Trigonal Fe3Co6GeSi2 from first principles

The starting structure is that of Co2FeSi (Fm-3m), with 1/3 of the Si replaced by Ge in one ordered arrangement.

The geometry is from PBEsol (Quantum ESPRESSO, 45 Ry cutoff) under symmetry constraints. Single-point runs followed with SCAN (VASP). Values from the machine-learned potential MACE-MPA-0 follow a separate relaxation.

Computing times, on virtual CPUs of a shared server
Method | k-points | One run
PBEsol (Quantum ESPRESSO) | 9×9×3 | 6.8 min on 8 CPUs
SCAN (VASP) | 9×9×3 | not given
MACE-MPA-0 | n/a | under 1 s on 1 CPU
One run is the wall time to compute the 12-atom cell from scratch, at fixed geometry with those k-points, plus any analysis of its bands, orbitals and charges, which differs between methods.

The density of states is a broadened average over interpolated bands, and can be 20% or more from the value at the Fermi level itself. The orbitals' densities at the program's own Fermi level add up to more than the PBEsol density of states. Two such values in three are over 10% too low, and some by half. The spins were started parallel, and another order may lie lower. A review of the runs doubts the density of states, as the average over energy may be centred away from the program's own Fermi level.

Property | PBEsol | MACE-MPA-0 | SCAN
Formation energy (eV/atom) | −0.312 | −0.286 | n/a
Spin moment per atom (μB) | 1.36 | n/a | 1.50
Volume per atom (Å³) | 10.86 | 11.30 | n/a
Bulk modulus (GPa) | n/a | 228 | n/a
Density of states within 0.4 eV of E_F (states/eV per atom) | 0.72 | n/a | 0.28

It has no band gap in PBEsol, and the states at the Fermi level are mainly Co d and Fe d. In VASP, PBEsol gives a density of states within 0.4 eV of E_F of 0.79 states/eV per atom.

At 0 K, MACE-MPA-0 finds no imaginary vibration in a supercell of 48 atoms.

The crystal is trigonal (P-3m1). Its primitive cell in extended XYZ format, in Å:
12
Lattice="3.9451 0 0 -1.9725 3.4165 0 0 0 9.673" pbc="T T T"
Si 0 2.278 1.598
Si 1.973 1.139 8.075
Fe 0 0 0
Fe 1.973 1.139 3.199
Fe 0 2.278 6.474
Co 0 0 2.379
Co 1.973 1.139 0.798
Co 1.973 1.139 5.684
Co 0 2.278 3.989
Co 0 2.278 8.875
Co 0 0 7.294
Ge 0 0 4.836